Relaxed structures: La3As2S

In La3As2S, every S atom was replaced by O, Se or Te. Each began in the structure of La3As2S, and the atoms and the lattice relaxed within its symmetry.

La3As2S (Immm), relaxed in vdW-DF3-opt1 (Quantum ESPRESSO):
{"group": "Immm", "cell": {"a": 4.277, "b": 6.04, "c": 12.787}, "sites": [["As", "4j", 0, 0.5, 0.3326], ["La", "2a", 0, 0, 0], ["La", "4i", 0, 0, 0.3348], ["S", "2d", 0, 0.5, 0]]}

La3As2S (Immm), relaxed in HSE06 (our DFT code):
{"group": "Immm", "cell": {"a": 4.306, "b": 6.074, "c": 12.874}, "sites": [["As", "4j", 0, 0.5, 0.3328], ["La", "2a", 0, 0, 0], ["La", "4i", 0, 0, 0.3337], ["S", "2d", 0, 0.5, 0]]}

La3As2S (Immm), relaxed in HISS (our DFT code):
{"group": "Immm", "cell": {"a": 4.308, "b": 6.078, "c": 12.883}, "sites": [["As", "4j", 0, 0.5, 0.333], ["La", "2a", 0, 0, 0], ["La", "4i", 0, 0, 0.3334], ["S", "2d", 0, 0.5, 0]]}

La3As2O (Immm), unstable to distortion according to a learned potential, relaxed in PBEsol (our DFT code):
{"group": "Immm", "cell": {"a": 4.048, "b": 5.91, "c": 12.221}, "sites": [["As", "4j", 0, 0.5, 0.325], ["La", "2a", 0, 0, 0], ["La", "4i", 0, 0, 0.3542], ["O", "2d", 0, 0.5, 0]]}

La3As2O (Immm), unstable to distortion according to a learned potential, relaxed in HSE06 (our DFT code):
{"group": "Immm", "cell": {"a": 4.09, "b": 5.982, "c": 12.337}, "sites": [["As", "4j", 0, 0.5, 0.326], ["La", "2a", 0, 0, 0], ["La", "4i", 0, 0, 0.3524], ["O", "2d", 0, 0.5, 0]]}

La3As2O (Immm), unstable to distortion according to a learned potential, relaxed in HISS (our DFT code):
{"group": "Immm", "cell": {"a": 4.092, "b": 5.982, "c": 12.331}, "sites": [["As", "4j", 0, 0.5, 0.3262], ["La", "2a", 0, 0, 0], ["La", "4i", 0, 0, 0.3523], ["O", "2d", 0, 0.5, 0]]}

La3As2Se (Immm), relaxed in PBEsol (our DFT code):
{"group": "Immm", "cell": {"a": 4.302, "b": 6.077, "c": 12.905}, "sites": [["As", "4j", 0, 0.5, 0.3341], ["La", "2a", 0, 0, 0], ["La", "4i", 0, 0, 0.3295], ["Se", "2d", 0, 0.5, 0]]}

La3As2Se (Immm), relaxed in HSE06 (our DFT code):
{"group": "Immm", "cell": {"a": 4.348, "b": 6.136, "c": 13.048}, "sites": [["As", "4j", 0, 0.5, 0.3342], ["La", "2a", 0, 0, 0], ["La", "4i", 0, 0, 0.3284], ["Se", "2d", 0, 0.5, 0]]}

La3As2Se (Immm), relaxed in HISS (our DFT code):
{"group": "Immm", "cell": {"a": 4.35, "b": 6.14, "c": 13.057}, "sites": [["As", "4j", 0, 0.5, 0.3343], ["La", "2a", 0, 0, 0], ["La", "4i", 0, 0, 0.3281], ["Se", "2d", 0, 0.5, 0]]}

La3As2Te (Immm), relaxed in PBEsol (our DFT code):
{"group": "Immm", "cell": {"a": 4.361, "b": 6.219, "c": 13.209}, "sites": [["As", "4j", 0, 0.5, 0.3365], ["La", "2a", 0, 0, 0], ["La", "4i", 0, 0, 0.3205], ["Te", "2d", 0, 0.5, 0]]}

La3As2Te (Immm), relaxed in vdW-DF3-opt1 (Quantum ESPRESSO):
{"group": "Immm", "cell": {"a": 4.379, "b": 6.246, "c": 13.265}, "sites": [["As", "4j", 0, 0.5, 0.3365], ["La", "2a", 0, 0, 0], ["La", "4i", 0, 0, 0.3203], ["Te", "2d", 0, 0.5, 0]]}

La3As2Te (Immm), relaxed in HSE06 (our DFT code):
{"group": "Immm", "cell": {"a": 4.407, "b": 6.282, "c": 13.357}, "sites": [["As", "4j", 0, 0.5, 0.3364], ["La", "2a", 0, 0, 0], ["La", "4i", 0, 0, 0.3196], ["Te", "2d", 0, 0.5, 0]]}

La3As2Te (Immm), relaxed in HISS (our DFT code):
{"group": "Immm", "cell": {"a": 4.41, "b": 6.287, "c": 13.369}, "sites": [["As", "4j", 0, 0.5, 0.3363], ["La", "2a", 0, 0, 0], ["La", "4i", 0, 0, 0.3193], ["Te", "2d", 0, 0.5, 0]]}

La3As2Se (Immm), held on the lattice of La3As2S, relaxed in r2SCAN (our DFT code):
{"group": "Immm", "cell": {"a": 4.319, "b": 6.101, "c": 12.924}, "sites": [["As", "4j", 0, 0.5, 0.3343], ["La", "2a", 0, 0, 0], ["La", "4i", 0, 0, 0.329], ["Se", "2d", 0, 0.5, 0]]}

La3As2Se (Immm), held on the lattice of La3As2S, relaxed in PBEsol (our DFT code):
{"group": "Immm", "cell": {"a": 4.259, "b": 6.016, "c": 12.736}, "sites": [["As", "4j", 0, 0.5, 0.3341], ["La", "2a", 0, 0, 0], ["La", "4i", 0, 0, 0.3301], ["Se", "2d", 0, 0.5, 0]]}

La3As2Se (Immm), held on the lattice of La3As2S, relaxed in HSE06 (our DFT code):
{"group": "Immm", "cell": {"a": 4.306, "b": 6.074, "c": 12.875}, "sites": [["As", "4j", 0, 0.5, 0.3342], ["La", "2a", 0, 0, 0], ["La", "4i", 0, 0, 0.3291], ["Se", "2d", 0, 0.5, 0]]}

La3As2Se (Immm), held on the lattice of La3As2S, relaxed in HISS (our DFT code):
{"group": "Immm", "cell": {"a": 4.308, "b": 6.078, "c": 12.884}, "sites": [["As", "4j", 0, 0.5, 0.3343], ["La", "2a", 0, 0, 0], ["La", "4i", 0, 0, 0.3288], ["Se", "2d", 0, 0.5, 0]]}
